Crystal record: Mn5PtNi4 (P4/mmm)

This crystal was built from Fe5PtNi4 (P4/mmm; itself made from NiFe by substitution) by replacing Fe by Mn.

Structure relaxed by PBEsol in our DFT code. Also run on that structure: LDA (VASP). Relaxed separately: the machine-learned potential SevenNet-0 and r2SCAN (our DFT code).

Computing times, on virtual CPUs of a shared Intel Xeon (Granite Rapids) server
Method | k-points | One run
PBEsol (our DFT code) | 12×12×2 | 3.8 min on 2 CPUs
LDA (VASP) | 12×12×2 | not given
r2SCAN (our DFT code) | 12×12×2 | 1.8 min on 4 CPUs
SevenNet-0 | n/a | under 1 s on 1 CPU
One run is the wall time to compute the 10-atom cell from scratch, at fixed geometry with those k-points, plus any analysis of its bands, orbitals and charges, which differs between methods.

The cell's proportions changed by 27% as it relaxed. The density of states is a broadened average over interpolated bands, and can be 20% or more from the value at the Fermi level itself. The formation energy's elemental references include antiferromagnetic fcc Mn. Bulk Mn5PtNi4 was computed with parallel spins. At its relaxed geometry under PBEsol, the lower of two antiparallel starts ends within 15 meV per magnetic atom, so the true order is left open.

Property | Method and value
Formation energy (eV/atom) | PBEsol gives −0.003, SevenNet-0 gives −0.106
Spin moment per atom (μB) | PBEsol gives 2.15, r2SCAN gives 2.34, LDA gives 2.09
Volume per atom (Å³) | PBEsol gives 12.34, SevenNet-0 gives 13.04, r2SCAN gives 12.94
Bulk modulus (GPa) | SevenNet-0 gives 160
Density of states at E_F (states/eV per atom) | PBEsol gives 0.68, r2SCAN gives 0.33, LDA gives 0.89

It has no band gap in PBEsol, and the states at the Fermi level are mainly Mn d and Ni d.

At 0 K, SevenNet-0 finds no imaginary vibration in a supercell of 40 atoms.

The crystal is tetragonal (P4/mmm). Its primitive cell in extended XYZ format, in Å:
10
Lattice="2.8307 0 0 0 0 -2.8307 0 15.3957 0" pbc="T T T"
Mn 0 12.455 0
Mn 0 0 0
Mn 0 2.941 0
Mn 0 5.923 0
Mn 0 9.473 0
Ni 1.415 13.931 -1.415
Ni 1.415 1.464 -1.415
Ni 1.415 4.403 -1.415
Ni 1.415 10.993 -1.415
Pt 1.415 7.698 -1.415